Relaxed structures: Sr2FeCoO6

In Sr2FeCoO6, every Co atom was replaced by Cr, Mn, Ni or Cu. Each began in the structure of Sr2FeCoO6, and the atoms and the lattice relaxed within its symmetry.

Sr2FeCoO6 (Fm-3m), spin-polarized, relaxed in PBEsol (Quantum ESPRESSO):
{"group": "Fm-3m", "cell": {"a": 7.55}, "sites": [["Co", "4b", 0, 0, 0.5], ["Fe", "4a", 0, 0, 0], ["O", "24e", 0, 0, 0.249], ["Sr", "8c", 0.25, 0.25, 0.25]]}
